Trigonal HfPd2Te3Se3 from first principles

This crystal was built from PtPd2Te3Se3 (P3m1; itself made from PdTeSe by substitution) by replacing Pt by Hf.

Method
We optimised the atoms and lattice with plane-wave r2SCAN in VASP, keeping the symmetry. We then ran BEEF-vdW (VASP) on the result. For comparison we relaxed it with PBEsol (VASP) and the machine-learned potential MACE-MPA-0.

Computing times, on virtual CPUs of a shared Intel Xeon server
Method | k-points | One run
r2SCAN (VASP) | 10×10×3 | not given
r2SCAN (GPAW) | 10×10×3 | 12 min on 8 CPUs
PBEsol (VASP) | 10×10×3 | not given
BEEF-vdW (VASP) | 10×10×3 | not given
LAK (VASP) | 10×10×3 | not given
MACE-MPA-0 | n/a | under 1 s on 1 CPU
One run is the wall time to compute the 9-atom cell from scratch, at fixed geometry with those k-points, plus any analysis of its bands, orbitals and charges, which differs between methods.

BEEF-vdW is a GGA with nonlocal correlation for dispersion forces, fitted with surface chemistry in mind. The density of states is a broadened average over interpolated bands, and can be 20% or more from the value at the Fermi level itself.

Structure
{"space_group": "P3m1 (No. 156)", "abc_angstrom": [3.886, 3.886, 17.777], "angles": [90, 90, 120], "sites": [["Se", "1c", 0.6667, 0.3333, 0.0528], ["Se", "1c", 0.6667, 0.3333, 0.4182], ["Se", "1c", 0.6667, 0.3333, 0.7657], ["Pd", "1b", 0.3333, 0.6667, 0.9818], ["Pd", "1b", 0.3333, 0.6667, 0.6945], ["Te", "1a", 0, 0, 0.2339], ["Te", "1a", 0, 0, 0.6134], ["Te", "1a", 0, 0, 0.9037], ["Hf", "1b", 0.3333, 0.6667, 0.336]]}

Properties
Formation energy (eV/atom): r2SCAN gives −0.622, PBEsol gives −0.556, MACE-MPA-0 gives −0.569
Volume per atom (Å³): r2SCAN gives 25.83, PBEsol gives 23.52, MACE-MPA-0 gives 25.93
Density of states at E_F (states/eV per atom): r2SCAN gives 0.31, PBEsol gives 0.47, BEEF-vdW gives 0.38

It has no band gap in r2SCAN, and the states at the Fermi level are mainly Pd d, Te p and Se p.

Stability
At 0 K, MACE-MPA-0 finds almost no stiffness against one strain.